Crystal record: Y2Pt2SiTe (R3m)

The starting structure is that of YPtSb (F-43m), with Sb replaced by equal parts of Si and Te in one ordered arrangement.

How was it computed?
The geometry is from PBEsol (GPAW, 600 eV cutoff) under symmetry constraints. Values from the machine-learned potential PET-OMat-S follow a separate relaxation.

Computing times, on virtual CPUs of a shared server
Method | k-points | One run
PBEsol (GPAW) | 9×9×9 | 5.1 min on 8 CPUs
LAK (VASP) | 9×9×9 | not given
PET-OMat-S | n/a | under 1 s on 1 CPU
One run is the wall time to compute the 6-atom cell from scratch, at fixed geometry with those k-points, plus any analysis of its bands, orbitals and charges, which differs between methods.

The density of states is a broadened average over interpolated bands, and can be 20% or more from the value at the Fermi level itself. The orbitals' densities at the program's own Fermi level add up to more than the PBEsol density of states. Two such values in three are over 10% too low, and some by half.

Where are the atoms?
The crystal is trigonal (R3m). Its primitive cell in fractional coordinates:
a, b, c = 4.527, 4.527, 7.937 Å; α, β, γ = 106.57°, 106.57°, 60°
Si 0.0012 0.0012 0.0036
Y 0.2543 0.2543 0.7629
Y 0.745 0.745 0.2349
Te 0.4977 0.4977 0.4931
Pt 0.8818 0.8818 0.6454
Pt 0.37 0.37 0.1101

What does the calculation predict?
Property | Method and value
Formation energy (eV/atom) | PBEsol gives −1.094, PET-OMat-S gives −1.070
Volume per atom (Å³) | PBEsol gives 22.17, PET-OMat-S gives 23.16
Bulk modulus (GPa) | PET-OMat-S gives 87
Density of states at E_F (states/eV per atom) | PBEsol gives 0.04

It has no band gap in PBEsol.

What is known of its stability?
At 0 K, PET-OMat-S finds no imaginary vibration in a supercell of 48 atoms.